Monoclinic CdBe3F8 from first principles

This crystal was built from CdZn3F8 (C2/m; itself made from ZnF2 by substitution) by replacing Zn by Be.

We optimised the atoms and lattice with plane-wave PBEsol in VASP, keeping the symmetry. We then ran G0W0@PBEsol (VASP) on the result. For comparison we relaxed it with the machine-learned potential PET-MAD-S 1.6.

Computing times, on virtual CPUs of a shared server
Method | k-points | One run
PBEsol (VASP) | 5×5×5 | not given
GLLB-SC (GPAW) | 5×5×5 | 87 s on 2 CPUs
HSE06@PBE (GPAW) | 3×3×3 | 92 s on 2 CPUs
G0W0@PBEsol (VASP) | 2×2×2 | not given
PET-MAD-S 1.6 | n/a | under 1 s on 1 CPU
One run is the wall time to compute the 12-atom cell from scratch, at fixed geometry with those k-points, plus any analysis of its bands, orbitals and charges, which differs between methods.

A machine-learned potential finds that this structure, once disturbed, distorts and gains at least 219 meV per atom. The G0W0@PBEsol gap is rough, as its k-mesh is coarse.

{"space_group": "C2/m (No. 12)", "abc_angstrom": [8.37, 5.988, 4.396], "angles": [90, 94.2, 90], "sites": [["F", "8j", 0.3909, 0.2914, 0.2712], ["F", "4i", 0.1483, 0, 0.2555], ["F", "4i", 0.6561, 0, 0.1092], ["Be", "2c", 0, 0, 0.5], ["Be", "4e", 0.25, 0.25, 0], ["Cd", "2d", 0, 0.5, 0.5]]}

Property | Method and value
Band gap (eV) | PBEsol gives 5.19, G0W0@PBEsol gives 8.95
Formation energy (eV/atom) | PBEsol gives −2.715, PET-MAD-S 1.6 gives −2.984
Volume per atom (Å³) | PBEsol gives 9.16, PET-MAD-S 1.6 gives 9.05
Harmonic-mean electron mass (m_e) | PBEsol gives 0.614
Harmonic-mean hole mass (m_e) | PBEsol gives 3.03
Long-wavelength refractive index | PBEsol gives 1.57

In PBEsol the gap is direct; the valence edge is mainly F p; the conduction edge is mainly Cd s and F s.

At 0 K, PBEsol finds it unstable against strain.